Relaxed structures: BaOs4Sb12

One point defect at a time was put into BaOs4Sb12: Sb vacancy; Os vacancy. The perfect cell has 34 atoms. Its lattice was held, and the atoms relaxed.

BaOs4Sb12 (Im-3), relaxed in r2SCAN:
{"group": "Im-3", "cell": {"a": 9.402}, "sites": [["Ba", "2a", 0, 0, 0], ["Os", "8c", 0.25, 0.25, 0.25], ["Sb", "24g", 0, 0.3433, 0.1586]]}

BaOs4Sb12 (Im-3), relaxed in PBEsol:
{"group": "Im-3", "cell": {"a": 9.339}, "sites": [["Ba", "2a", 0, 0, 0], ["Os", "8c", 0.25, 0.25, 0.25], ["Sb", "24g", 0, 0.3429, 0.1589]]}

A neutral Sb vacancy in BaOs4Sb12 (Im-3), 34-atom cell, relaxed in r2SCAN:
33
Lattice="0 0 -9.4022 9.4022 0 0 0 -9.4022 0" pbc="T T T"
Sb 0.011 -6.167 -7.906
Sb 3.227 -4.678 -7.921
Sb 6.173 -4.75 -7.874
Sb 0.014 -3.213 -7.925
Os 2.387 -7.049 -7.084
Os 7.045 -2.318 -7.08
Os 2.356 -2.341 -7.046
Os 7.111 -7.01 -6.931
Sb 1.507 -9.396 -6.18
Sb 7.951 -9.388 -6.167
Sb 4.736 -7.926 -6.198
Sb 4.697 -1.467 -6.175
Sb 1.519 -6.179 -4.701
Sb 7.975 -6.147 -4.701
Ba 4.668 -4.673 -4.701
Sb 1.474 -3.212 -4.701
Sb 7.914 -3.192 -4.701
Sb 1.507 -9.396 -3.222
Sb 7.951 -9.388 -3.235
Sb 4.736 -7.926 -3.204
Sb 4.697 -1.467 -3.227
Os 7.111 -7.01 -2.471
Os 2.356 -2.341 -2.356
Os 2.387 -7.049 -2.318
Os 7.045 -2.318 -2.322
Sb 0.011 -6.167 -1.496
Sb 3.227 -4.678 -1.481
Sb 6.173 -4.75 -1.528
Sb 0.014 -3.213 -1.477
Sb 2.978 -7.942 0
Sb 6.132 -1.758 0
Sb 3.189 -1.464 0
Ba 9.278 -0.06 0

A neutral Sb vacancy in BaOs4Sb12 (Im-3), 34-atom cell, relaxed in PBEsol:
33
Lattice="0 0 -9.3393 9.3393 0 0 0 -9.3393 0" pbc="T T T"
Sb 0.013 -6.131 -7.851
Sb 3.201 -4.645 -7.866
Sb 0.011 -3.191 -7.868
Sb 6.136 -4.716 -7.814
Os 2.373 -6.999 -7.03
Os 2.338 -2.324 -6.999
Os 6.999 -2.305 -7.028
Os 7.06 -6.967 -6.896
Sb 4.708 -7.871 -6.163
Sb 1.5 -9.33 -6.14
Sb 7.893 -9.324 -6.13
Sb 4.665 -1.461 -6.136
Sb 1.514 -6.142 -4.67
Sb 7.917 -6.107 -4.67
Ba 4.633 -4.642 -4.67
Sb 1.462 -3.187 -4.67
Sb 7.855 -3.162 -4.67
Sb 1.5 -9.33 -3.199
Sb 7.893 -9.324 -3.209
Sb 4.708 -7.871 -3.176
Sb 4.665 -1.461 -3.203
Os 7.06 -6.967 -2.443
Os 2.373 -6.999 -2.309
Os 2.338 -2.324 -2.34
Os 6.999 -2.305 -2.311
Sb 0.013 -6.131 -1.488
Sb 6.136 -4.716 -1.525
Sb 3.201 -4.645 -1.474
Sb 0.011 -3.191 -1.472
Sb 2.972 -7.891 0
Sb 6.083 -1.74 0
Sb 3.163 -1.459 0
Ba 9.228 -0.064 0

A neutral Os vacancy in BaOs4Sb12 (Im-3), 34-atom cell, relaxed in r2SCAN:
{"group": "R-3", "cell": {"a": 13.297, "c": 16.285}, "sites": [["Ba", "6c", 0, 0, 0.2492], ["Os", "3b", 0, 0, 0.5], ["Os", "9d", 0, 0.5, 0.5], ["Os", "9e", 0, 0.5, 0], ["Sb", "18f", 0.009, 0.1754, 0.5835], ["Sb", "18f", 0.0095, 0.1818, 0.08], ["Sb", "18f", 0.0506, 0.6049, 0.8554], ["Sb", "18f", 0.0558, 0.6068, 0.356]]}

A neutral Os vacancy in BaOs4Sb12 (Im-3), 34-atom cell, relaxed in PBEsol:
{"group": "R-3", "cell": {"a": 13.208, "c": 16.176}, "sites": [["Ba", "6c", 0, 0, 0.2504], ["Os", "3b", 0, 0, 0.5], ["Os", "9d", 0, 0.5, 0.5], ["Os", "9e", 0, 0.5, 0], ["Sb", "18f", 0.0083, 0.1775, 0.0797], ["Sb", "18f", 0.0088, 0.1755, 0.5833], ["Sb", "18f", 0.0511, 0.6054, 0.8557], ["Sb", "18f", 0.0547, 0.6064, 0.3559]]}
